Orthorhombic Co2PtNi2Al5 from first principles

The starting structure is that of NiAl (Pm-3m), with 2/5 of the Ni replaced by Co and 1/5 of the Ni replaced by Pt in one ordered arrangement.

PBEsol: plane-wave DFT (VASP), gave the structure
PET-OMat-S: machine-learned potential, relaxed for itself
MS1: meta-GGA DFT (VASP), at the PBEsol geometry
r2SCAN: meta-GGA DFT (GPAW), at the PBEsol geometry

Computing times, on virtual CPUs of a shared Intel Xeon server
Method | k-points | One run
PBEsol (VASP) | 11×8×8 | not given
MS1 (VASP) | 11×8×8 | not given
r2SCAN (GPAW) | 11×8×8 | 35 min on 8 CPUs
PET-OMat-S | n/a | under 1 s on 1 CPU
One run is the wall time to compute the 10-atom cell from scratch, at fixed geometry with those k-points, plus any analysis of its bands, orbitals and charges, which differs between methods.

MS1 is a meta-GGA “made simple”, with one fitted parameter. The density of states is a broadened average over interpolated bands, and can be 20% or more from the value at the Fermi level itself. The spins were started parallel, and another order may lie lower.

Orthorhombic, Amm2 (No. 38), with a = 2.916 Å, b = 4.083 Å, c = 20.377 Å
Al 2b (1/2, 0, 0.8992), 2b (1/2, 0, 0.2991), 2b (1/2, 0, 0.7071), 2b (1/2, 0, 0.1009), 2b (1/2, 0, 0.4937)
Co 2a (0, 0, 0.8016), 2a (0, 0, 0.2011)
Ni 2a (0, 0, 0.9999), 2a (0, 0, 0.3959)
Pt 2a (0, 0, 0.6015)

At 0 K, PET-OMat-S finds no imaginary vibration in a supercell of 80 atoms.

Property | Method and value
Formation energy (eV/atom) | PBEsol gives −0.691, PET-OMat-S gives −0.669
Spin moment per atom (μB) | PBEsol gives 0.03, MS1 gives 0.20, r2SCAN gives 0.18
Volume per atom (Å³) | PBEsol gives 12.13, PET-OMat-S gives 12.50
Bulk modulus (GPa) | PET-OMat-S gives 165
Density of states at E_F (states/eV per atom) | PBEsol gives 0.52, MS1 gives 0.38, r2SCAN gives 0.40

It has no band gap in PBEsol, and the states at the Fermi level are mainly Co d and Ni d. The force field EAM has no result, as it relaxes the crystal to another structure.